Relaxed structures: KRh2As2

Films of KRh2As2 were cut with (100) or (101) faces. Each has the bulk's composition, and bare surfaces. The in-plane lattice was held at the bulk's, and all atoms relaxed.

KRh2As2 (I4/mmm), relaxed in r2SCAN:
{"group": "I4/mmm", "cell": {"a": 3.997, "c": 13.438}, "sites": [["As", "4e", 0, 0, 0.3523], ["K", "2a", 0, 0, 0], ["Rh", "4d", 0, 0.5, 0.25]]}

KRh2As2 (I4/mmm), relaxed in PBEsol:
{"group": "I4/mmm", "cell": {"a": 3.975, "c": 13.159}, "sites": [["As", "4e", 0, 0, 0.3548], ["K", "2a", 0, 0, 0], ["Rh", "4d", 0, 0.5, 0.25]]}

The (100) surface of KRh2As2 (I4/mmm), 7.9 Å film, relaxed in r2SCAN:
20
Lattice="13.4341 0 0 0 3.9976 0 0 0 18.9622" pbc="T T F"
As 2.621 1.999 6.222
As 10.814 1.999 6.222
K 6.717 1.999 6.298
Rh 3.753 0 6.63
Rh 9.681 0 6.63
K 0 0 7.717
Rh 3.519 1.999 8.51
Rh 9.915 1.999 8.51
As 4.878 0 8.732
As 8.556 0 8.732
As 1.839 1.999 10.23
As 11.595 1.999 10.23
Rh 3.198 0 10.453
Rh 10.236 0 10.453
K 6.717 1.999 11.246
Rh 2.964 1.999 12.333
Rh 10.47 1.999 12.333
K 0 0 12.664
As 4.096 0 12.74
As 9.338 0 12.74

The (100) surface of KRh2As2 (I4/mmm), 7.9 Å film, relaxed in PBEsol:
20
Lattice="13.159 0 0 0 3.9748 0 0 0 18.9622" pbc="T T F"
As 2.567 1.987 6.237
K 6.58 1.987 6.213
As 10.592 1.987 6.237
Rh 3.704 0 6.65
Rh 9.455 0 6.65
K 0 0 7.725
Rh 3.458 1.987 8.52
Rh 9.701 1.987 8.52
As 4.826 0 8.749
As 8.333 0 8.749
As 1.754 1.987 10.213
As 11.405 1.987 10.213
Rh 3.122 0 10.442
Rh 10.037 0 10.442
K 6.58 1.987 11.237
Rh 2.876 1.987 12.312
Rh 10.283 1.987 12.312
K 0 0 12.749
As 4.013 0 12.726
As 9.146 0 12.726

The (101) surface of KRh2As2 (I4/mmm), 11.4 Å film, relaxed in r2SCAN:
15
Lattice="3.9976 0 0 -1.9988 7.0081 0 0 0 23.3102" pbc="T T F"
As 0 5.32 6.372
Rh 1.999 4.264 7.012
K 0 1.033 7.28
Rh 0 4.901 8.814
As 1.999 3.602 9.26
As 0 6.819 10.258
Rh 1.999 5.544 10.709
K 0 2.344 11.655
Rh 0 6.152 12.602
As 1.999 4.876 13.052
As 1.999 1.085 14.05
Rh 1.999 6.795 14.497
K 0 3.655 16.03
Rh 1.999 0.423 16.299
As 1.999 6.376 16.938

The (101) surface of KRh2As2 (I4/mmm), 11.4 Å film, relaxed in PBEsol:
15
Lattice="3.9748 0 0 -1.9874 6.8731 0 0 0 23.3102" pbc="T T F"
As 0 5.172 6.394
Rh 1.987 4.123 7.046
K 0 0.989 7.27
Rh 0 4.78 8.834
As 1.987 3.476 9.296
As 0 6.709 10.256
Rh 1.987 5.428 10.716
K 0 2.299 11.655
Rh 0 6.042 12.595
As 1.987 4.762 13.055
As 1.987 1.121 14.014
Rh 1.987 6.691 14.477
K 0 3.608 16.04
Rh 1.987 0.474 16.264
As 1.987 6.299 16.916
